Relaxed structures: RuCuAl

Biaxial strain was applied to RuCuAl in the (111) plane. Positive strain is tensile. The atoms and the rest of the lattice relaxed, so that the only stress is the imposed one.

RuCuAl (F-43m), -3% biaxial strain in the (111) plane, relaxed in PBE (VASP):
{"group": "R3m", "cell": {"a": 3.894, "c": 10.314}, "sites": [["Al", "3a", 0, 0, 0.7412], ["Cu", "3a", 0, 0, 0.4997], ["Ru", "3a", 0, 0, 0.259]]}

RuCuAl (F-43m), -1.5% biaxial strain in the (111) plane, relaxed in PBE (VASP):
{"group": "R3m", "cell": {"a": 3.954, "c": 10.07}, "sites": [["Al", "3a", 0, 0, 0.7454], ["Cu", "3a", 0, 0, 0.4999], ["Ru", "3a", 0, 0, 0.2547]]}

RuCuAl (F-43m), +1.5% biaxial strain in the (111) plane, relaxed in PBE (VASP):
{"group": "R3m", "cell": {"a": 4.074, "c": 9.594}, "sites": [["Al", "3a", 0, 0, 0.2449], ["Cu", "3a", 0, 0, 0.4999], ["Ru", "3a", 0, 0, 0.7551]]}

RuCuAl (F-43m), +3% biaxial strain in the (111) plane, relaxed in PBE (VASP):
{"group": "R3m", "cell": {"a": 4.135, "c": 9.357}, "sites": [["Al", "3a", 0, 0, 0.2393], ["Cu", "3a", 0, 0, 0.5001], ["Ru", "3a", 0, 0, 0.7606]]}

RuCuAl (F-43m), +3% biaxial strain in the (111) plane, other dimensions held, relaxed in PBE (VASP):
{"group": "R3m", "cell": {"a": 4.135, "c": 9.833}, "sites": [["Al", "3a", 0, 0, 0.246], ["Cu", "3a", 0, 0, 0.5001], ["Ru", "3a", 0, 0, 0.754]]}
